Relaxed structures: TiNb2CN2

In TiNb2CN2, every Ti atom was replaced by V or Hf. Each began in the structure of TiNb2CN2, and the atoms and the lattice relaxed within its symmetry.

VNb2CN2 (I4mm), spin-polarized, unstable to distortion according to a learned potential, relaxed in PBE (VASP):
{"group": "I4mm", "cell": {"a": 3.098, "c": 13.006}, "sites": [["C", "2a", 0, 0, 0.3367], ["N", "2a", 0, 0, 0.0022], ["N", "2a", 0, 0, 0.6609], ["Nb", "2a", 0, 0, 0.1691], ["Nb", "2a", 0, 0, 0.8379], ["V", "2a", 0, 0, 0.4933]]}

HfNb2CN2 (I4mm), held on the lattice of TiNb2CN2, relaxed in PBE (VASP):
{"group": "I4mm", "cell": {"a": 3.111, "c": 13.164}, "sites": [["C", "2a", 0, 0, 0.3348], ["Hf", "2a", 0, 0, 0.4979], ["N", "2a", 0, 0, 0.0015], ["N", "2a", 0, 0, 0.6638], ["Nb", "2a", 0, 0, 0.174], ["Nb", "2a", 0, 0, 0.828]]}
